Relaxed structures: HgS

Biaxial strain was applied to HgS in the (0001) plane. Positive strain is tensile. The atoms and the rest of the lattice relaxed, so that the only stress is the imposed one.

HgS (P63mc), relaxed in PBEsol+D3(BJ) (Quantum ESPRESSO):
{"group": "P6_3mc", "cell": {"a": 4.121, "c": 13.453}, "sites": [["Hg", "2a", 0, 0, 0.4999], ["Hg", "2b", "1/3", "2/3", 0.2498], ["S", "2a", 0, 0, 0.1876], ["S", "2b", "1/3", "2/3", 0.4378]]}

HgS (P63mc), +0.75% biaxial strain in the (0001) plane, relaxed in PBEsol (VASP):
{"group": "P6_3mc", "cell": {"a": 4.196, "c": 13.503}, "sites": [["Hg", "2a", 0, 0, 0.4989], ["Hg", "2b", "1/3", "2/3", 0.2488], ["S", "2a", 0, 0, 0.1886], ["S", "2b", "1/3", "2/3", 0.4388]]}

HgS (P63mc), +0.75% biaxial strain in the (0001) plane, relaxed in PBEsol+D3(BJ) (Quantum ESPRESSO):
{"group": "P6_3mc", "cell": {"a": 4.151, "c": 13.348}, "sites": [["Hg", "2a", 0, 0, 0.4987], ["Hg", "2b", "1/3", "2/3", 0.2486], ["S", "2a", 0, 0, 0.1887], ["S", "2b", "1/3", "2/3", 0.4389]]}

HgS (P63mc), +0.75% biaxial strain in the (0001) plane, relaxed in WC (SIESTA):
{"group": "P6_3mc", "cell": {"a": 4.225, "c": 13.563}, "sites": [["Hg", "2a", 0, 0, 0.4988], ["Hg", "2b", "1/3", "2/3", 0.2486], ["S", "2a", 0, 0, 0.1887], ["S", "2b", "1/3", "2/3", 0.4388]]}

HgS (P63mc), +1.5% biaxial strain in the (0001) plane, relaxed in PBEsol (VASP):
{"group": "P6_3mc", "cell": {"a": 4.228, "c": 13.411}, "sites": [["Hg", "2a", 0, 0, 0.498], ["Hg", "2b", "1/3", "2/3", 0.2479], ["S", "2a", 0, 0, 0.1895], ["S", "2b", "1/3", "2/3", 0.4396]]}

HgS (P63mc), +1.5% biaxial strain in the (0001) plane, relaxed in PBEsol+D3(BJ) (Quantum ESPRESSO):
{"group": "P6_3mc", "cell": {"a": 4.182, "c": 13.244}, "sites": [["Hg", "2a", 0, 0, 0.4976], ["Hg", "2b", "1/3", "2/3", 0.2475], ["S", "2a", 0, 0, 0.1899], ["S", "2b", "1/3", "2/3", 0.44]]}

HgS (P63mc), +1.5% biaxial strain in the (0001) plane, relaxed in WC (SIESTA):
{"group": "P6_3mc", "cell": {"a": 4.256, "c": 13.454}, "sites": [["Hg", "2a", 0, 0, 0.4979], ["Hg", "2b", "1/3", "2/3", 0.2477], ["S", "2a", 0, 0, 0.1897], ["S", "2b", "1/3", "2/3", 0.4398]]}

HgS (P63mc), +2.25% biaxial strain in the (0001) plane, relaxed in PBEsol (VASP):
{"group": "P6_3mc", "cell": {"a": 4.259, "c": 13.323}, "sites": [["Hg", "2a", 0, 0, 0.4972], ["Hg", "2b", "1/3", "2/3", 0.2471], ["S", "2a", 0, 0, 0.1903], ["S", "2b", "1/3", "2/3", 0.4405]]}

HgS (P63mc), +2.25% biaxial strain in the (0001) plane, relaxed in PBEsol+D3(BJ) (Quantum ESPRESSO):
{"group": "P6_3mc", "cell": {"a": 4.213, "c": 13.143}, "sites": [["Hg", "2a", 0, 0, 0.4966], ["Hg", "2b", "1/3", "2/3", 0.2464], ["S", "2a", 0, 0, 0.1909], ["S", "2b", "1/3", "2/3", 0.441]]}

HgS (P63mc), +2.25% biaxial strain in the (0001) plane, relaxed in r2SCAN (GPAW):
{"group": "P6_3mc", "cell": {"a": 4.302, "c": 13.438}, "sites": [["Hg", "2a", 0, 0, 0.4969], ["Hg", "2b", "1/3", "2/3", 0.2469], ["S", "2a", 0, 0, 0.1905], ["S", "2b", "1/3", "2/3", 0.4406]]}

HgS (P63mc), +2.25% biaxial strain in the (0001) plane, relaxed in WC (SIESTA):
{"group": "P6_3mc", "cell": {"a": 4.288, "c": 13.356}, "sites": [["Hg", "2a", 0, 0, 0.4969], ["Hg", "2b", "1/3", "2/3", 0.2467], ["S", "2a", 0, 0, 0.1907], ["S", "2b", "1/3", "2/3", 0.4407]]}

HgS (P63mc), +2.25% biaxial strain in the (0001) plane, other dimensions held, relaxed in PBEsol (VASP):
{"group": "P6_3mc", "cell": {"a": 4.259, "c": 13.597}, "sites": [["Hg", "2a", 0, 0, 0.4985], ["Hg", "2b", "1/3", "2/3", 0.2485], ["S", "2a", 0, 0, 0.1889], ["S", "2b", "1/3", "2/3", 0.4391]]}

HgS (P63mc), +2.25% biaxial strain in the (0001) plane, other dimensions held, relaxed in PBEsol+D3(BJ) (Quantum ESPRESSO):
{"group": "P6_3mc", "cell": {"a": 4.213, "c": 13.455}, "sites": [["Hg", "2a", 0, 0, 0.4984], ["Hg", "2b", "1/3", "2/3", 0.2483], ["S", "2a", 0, 0, 0.1891], ["S", "2b", "1/3", "2/3", 0.4393]]}

HgS (P63mc), +2.25% biaxial strain in the (0001) plane, other dimensions held, relaxed in WC (SIESTA):
{"group": "P6_3mc", "cell": {"a": 4.288, "c": 13.672}, "sites": [["Hg", "2a", 0, 0, 0.4985], ["Hg", "2b", "1/3", "2/3", 0.2483], ["S", "2a", 0, 0, 0.1891], ["S", "2b", "1/3", "2/3", 0.4392]]}
